Relaxed structures: La3AuZn2

In La3AuZn2, every Zn atom was replaced by Cu, Ga or In. Each began in the structure of La3AuZn2, and the atoms and the lattice relaxed within its symmetry.

La3AuZn2 (P4/mmm), relaxed in LDA (VASP):
{"group": "P4/mmm", "cell": {"a": 3.688, "c": 10.807}, "sites": [["Au", "1d", 0.5, 0.5, 0.5], ["La", "1a", 0, 0, 0], ["La", "2g", 0, 0, 0.332], ["Zn", "2h", 0.5, 0.5, 0.1601]]}

La3AuZn2 (P4/mmm), relaxed in vdW-DF2 (VASP):
{"group": "P4/mmm", "cell": {"a": 3.905, "c": 11.54}, "sites": [["Au", "1d", 0.5, 0.5, 0.5], ["La", "1a", 0, 0, 0], ["La", "2g", 0, 0, 0.3315], ["Zn", "2h", 0.5, 0.5, 0.1622]]}

La3AuZn2 (P4/mmm), relaxed in r2SCAN+D3(BJ)-ATM (our DFT code):
{"group": "P4/mmm", "cell": {"a": 3.762, "c": 11.084}, "sites": [["Au", "1d", 0.5, 0.5, 0.5], ["La", "1a", 0, 0, 0], ["La", "2g", 0, 0, 0.3315], ["Zn", "2h", 0.5, 0.5, 0.1596]]}

La3AuZn2 (P4/mmm), relaxed in HSE06 (our DFT code):
{"group": "P4/mmm", "cell": {"a": 3.8, "c": 11.266}, "sites": [["Au", "1d", 0.5, 0.5, 0.5], ["La", "1a", 0, 0, 0], ["La", "2g", 0, 0, 0.3341], ["Zn", "2h", 0.5, 0.5, 0.1599]]}

La3AuZn2 (P4/mmm), relaxed in HSE12 (our DFT code):
{"group": "P4/mmm", "cell": {"a": 3.804, "c": 11.285}, "sites": [["Au", "1d", 0.5, 0.5, 0.5], ["La", "1a", 0, 0, 0], ["La", "2g", 0, 0, 0.3339], ["Zn", "2h", 0.5, 0.5, 0.1599]]}

La3AuCu2 (P4/mmm), relaxed in PBEsol (our DFT code):
{"group": "P4/mmm", "cell": {"a": 3.634, "c": 10.917}, "sites": [["Au", "1d", 0.5, 0.5, 0.5], ["Cu", "2h", 0.5, 0.5, 0.1584], ["La", "1a", 0, 0, 0], ["La", "2g", 0, 0, 0.3261]]}

La3AuCu2 (P4/mmm), relaxed in vdW-DF2 (VASP):
{"group": "P4/mmm", "cell": {"a": 3.82, "c": 11.458}, "sites": [["Au", "1d", 0.5, 0.5, 0.5], ["Cu", "2h", 0.5, 0.5, 0.1614], ["La", "1a", 0, 0, 0], ["La", "2g", 0, 0, 0.327]]}

La3AuCu2 (P4/mmm), relaxed in r2SCAN+D3(BJ)-ATM (our DFT code):
{"group": "P4/mmm", "cell": {"a": 3.673, "c": 11.019}, "sites": [["Au", "1d", 0.5, 0.5, 0.5], ["Cu", "2h", 0.5, 0.5, 0.1593], ["La", "1a", 0, 0, 0], ["La", "2g", 0, 0, 0.3258]]}

La3AuCu2 (P4/mmm), relaxed in HSE06 (our DFT code):
{"group": "P4/mmm", "cell": {"a": 3.729, "c": 11.139}, "sites": [["Au", "1d", 0.5, 0.5, 0.5], ["Cu", "2h", 0.5, 0.5, 0.1606], ["La", "1a", 0, 0, 0], ["La", "2g", 0, 0, 0.3291]]}

La3AuCu2 (P4/mmm), relaxed in HSE12 (our DFT code):
{"group": "P4/mmm", "cell": {"a": 3.736, "c": 11.152}, "sites": [["Au", "1d", 0.5, 0.5, 0.5], ["Cu", "2h", 0.5, 0.5, 0.1609], ["La", "1a", 0, 0, 0], ["La", "2g", 0, 0, 0.3294]]}

La3AuGa2 (P4/mmm), relaxed in vdW-DF2 (VASP):
{"group": "P4/mmm", "cell": {"a": 3.86, "c": 11.901}, "sites": [["Au", "1d", 0.5, 0.5, 0.5], ["Ga", "2h", 0.5, 0.5, 0.1684], ["La", "1a", 0, 0, 0], ["La", "2g", 0, 0, 0.3324]]}

La3AuGa2 (P4/mmm), relaxed in r2SCAN+D3(BJ)-ATM (our DFT code):
{"group": "P4/mmm", "cell": {"a": 3.681, "c": 11.722}, "sites": [["Au", "1d", 0.5, 0.5, 0.5], ["Ga", "2h", 0.5, 0.5, 0.1699], ["La", "1a", 0, 0, 0], ["La", "2g", 0, 0, 0.3339]]}

La3AuGa2 (P4/mmm), relaxed in HSE06 (our DFT code):
{"group": "P4/mmm", "cell": {"a": 3.706, "c": 11.785}, "sites": [["Au", "1d", 0.5, 0.5, 0.5], ["Ga", "2h", 0.5, 0.5, 0.1704], ["La", "1a", 0, 0, 0], ["La", "2g", 0, 0, 0.3328]]}

La3AuGa2 (P4/mmm), relaxed in HSE12 (our DFT code):
{"group": "P4/mmm", "cell": {"a": 3.705, "c": 11.817}, "sites": [["Au", "1d", 0.5, 0.5, 0.5], ["Ga", "2h", 0.5, 0.5, 0.1707], ["La", "1a", 0, 0, 0], ["La", "2g", 0, 0, 0.3328]]}

La3AuIn2 (P4/mmm), relaxed in PBEsol (our DFT code):
{"group": "P4/mmm", "cell": {"a": 3.703, "c": 12.31}, "sites": [["Au", "1d", 0.5, 0.5, 0.5], ["In", "2h", 0.5, 0.5, 0.1753], ["La", "1a", 0, 0, 0], ["La", "2g", 0, 0, 0.3507]]}

La3AuIn2 (P4/mmm), relaxed in LDA (VASP):
{"group": "P4/mmm", "cell": {"a": 3.657, "c": 12.242}, "sites": [["Au", "1d", 0.5, 0.5, 0.5], ["In", "2h", 0.5, 0.5, 0.1751], ["La", "1a", 0, 0, 0], ["La", "2g", 0, 0, 0.3506]]}

La3AuIn2 (P4/mmm), relaxed in vdW-DF2 (VASP):
{"group": "P4/mmm", "cell": {"a": 3.903, "c": 12.757}, "sites": [["Au", "1d", 0.5, 0.5, 0.5], ["In", "2h", 0.5, 0.5, 0.1751], ["La", "1a", 0, 0, 0], ["La", "2g", 0, 0, 0.348]]}

La3AuIn2 (P4/mmm), relaxed in r2SCAN+D3(BJ)-ATM (our DFT code):
{"group": "P4/mmm", "cell": {"a": 3.747, "c": 12.448}, "sites": [["Au", "1d", 0.5, 0.5, 0.5], ["In", "2h", 0.5, 0.5, 0.1756], ["La", "1a", 0, 0, 0], ["La", "2g", 0, 0, 0.3498]]}

La3AuIn2 (P4/mmm), relaxed in HSE06 (our DFT code):
{"group": "P4/mmm", "cell": {"a": 3.731, "c": 12.752}, "sites": [["Au", "1d", 0.5, 0.5, 0.5], ["In", "2h", 0.5, 0.5, 0.1749], ["La", "1a", 0, 0, 0], ["La", "2g", 0, 0, 0.3486]]}

La3AuIn2 (P4/mmm), relaxed in HSE12 (our DFT code):
{"group": "P4/mmm", "cell": {"a": 3.735, "c": 12.737}, "sites": [["Au", "1d", 0.5, 0.5, 0.5], ["In", "2h", 0.5, 0.5, 0.1749], ["La", "1a", 0, 0, 0], ["La", "2g", 0, 0, 0.3479]]}

La3AuCu2 (P4/mmm), held on the lattice of La3AuZn2, relaxed in r2SCAN (our DFT code):
{"group": "P4/mmm", "cell": {"a": 3.781, "c": 11.153}, "sites": [["Au", "1d", 0.5, 0.5, 0.5], ["Cu", "2h", 0.5, 0.5, 0.1605], ["La", "1a", 0, 0, 0], ["La", "2g", 0, 0, 0.3285]]}

La3AuCu2 (P4/mmm), held on the lattice of La3AuZn2, relaxed in PBEsol (our DFT code):
{"group": "P4/mmm", "cell": {"a": 3.726, "c": 10.943}, "sites": [["Au", "1d", 0.5, 0.5, 0.5], ["Cu", "2h", 0.5, 0.5, 0.1591], ["La", "1a", 0, 0, 0], ["La", "2g", 0, 0, 0.3283]]}

La3AuCu2 (P4/mmm), held on the lattice of La3AuZn2, relaxed in vdW-DF2 (VASP):
{"group": "P4/mmm", "cell": {"a": 3.905, "c": 11.54}, "sites": [["Au", "1d", 0.5, 0.5, 0.5], ["Cu", "2h", 0.5, 0.5, 0.1621], ["La", "1a", 0, 0, 0], ["La", "2g", 0, 0, 0.3288]]}

La3AuCu2 (P4/mmm), held on the lattice of La3AuZn2, relaxed in r2SCAN+D3(BJ)-ATM (our DFT code):
{"group": "P4/mmm", "cell": {"a": 3.762, "c": 11.082}, "sites": [["Au", "1d", 0.5, 0.5, 0.5], ["Cu", "2h", 0.5, 0.5, 0.1601], ["La", "1a", 0, 0, 0], ["La", "2g", 0, 0, 0.3279]]}

La3AuCu2 (P4/mmm), held on the lattice of La3AuZn2, relaxed in HSE06 (our DFT code):
{"group": "P4/mmm", "cell": {"a": 3.801, "c": 11.266}, "sites": [["Au", "1d", 0.5, 0.5, 0.5], ["Cu", "2h", 0.5, 0.5, 0.161], ["La", "1a", 0, 0, 0], ["La", "2g", 0, 0, 0.3309]]}

La3AuCu2 (P4/mmm), held on the lattice of La3AuZn2, relaxed in HSE12 (our DFT code):
{"group": "P4/mmm", "cell": {"a": 3.803, "c": 11.291}, "sites": [["Au", "1d", 0.5, 0.5, 0.5], ["Cu", "2h", 0.5, 0.5, 0.1612], ["La", "1a", 0, 0, 0], ["La", "2g", 0, 0, 0.3311]]}
